Relaxed structures: LiYZn6P5

Hydrostatic pressure was applied to LiYZn6P5. The atoms and the lattice relaxed at each pressure.

LiYZn6P5 (I4mm), unstable to distortion according to a learned potential, relaxed in PBE+D3(BJ) (VASP):
{"group": "I4mm", "cell": {"a": 3.806, "c": 31.016}, "sites": [["Li", "2a", 0, 0, 0.664], ["P", "2a", 0, 0, 0.0984], ["P", "2a", 0, 0, 0.1996], ["P", "2a", 0, 0, 0.4976], ["P", "2a", 0, 0, 0.8019], ["P", "2a", 0, 0, 0.8954], ["Y", "2a", 0, 0, 0.3461], ["Zn", "4b", 0, 0.5, 0.0538], ["Zn", "4b", 0, 0.5, 0.2481], ["Zn", "4b", 0, 0.5, 0.4466]]}

LiYZn6P5 (I4mm), at 0.5 GPa, relaxed in PBE+D3(BJ) (VASP):
{"group": "I4mm", "cell": {"a": 3.797, "c": 30.834}, "sites": [["Li", "2a", 0, 0, 0.6618], ["P", "2a", 0, 0, 0.0997], ["P", "2a", 0, 0, 0.1991], ["P", "2a", 0, 0, 0.4983], ["P", "2a", 0, 0, 0.8018], ["P", "2a", 0, 0, 0.8953], ["Y", "2a", 0, 0, 0.3459], ["Zn", "4b", 0, 0.5, 0.0545], ["Zn", "4b", 0, 0.5, 0.2477], ["Zn", "4b", 0, 0.5, 0.4469]]}

LiYZn6P5 (I4mm), at 1 GPa, relaxed in PBE+D3(BJ) (VASP):
{"group": "I4mm", "cell": {"a": 3.789, "c": 30.678}, "sites": [["Li", "2a", 0, 0, 0.6602], ["P", "2a", 0, 0, 0.1008], ["P", "2a", 0, 0, 0.1986], ["P", "2a", 0, 0, 0.4988], ["P", "2a", 0, 0, 0.8018], ["P", "2a", 0, 0, 0.8951], ["Y", "2a", 0, 0, 0.3457], ["Zn", "4b", 0, 0.5, 0.0551], ["Zn", "4b", 0, 0.5, 0.2474], ["Zn", "4b", 0, 0.5, 0.447]]}

LiYZn6P5 (I4mm), at 1.5 GPa, relaxed in PBE+D3(BJ) (VASP):
{"group": "I4mm", "cell": {"a": 3.78, "c": 30.534}, "sites": [["Li", "2a", 0, 0, 0.6587], ["P", "2a", 0, 0, 0.1018], ["P", "2a", 0, 0, 0.1982], ["P", "2a", 0, 0, 0.4993], ["P", "2a", 0, 0, 0.8018], ["P", "2a", 0, 0, 0.8949], ["Y", "2a", 0, 0, 0.3456], ["Zn", "4b", 0, 0.5, 0.0556], ["Zn", "4b", 0, 0.5, 0.2471], ["Zn", "4b", 0, 0.5, 0.4471]]}
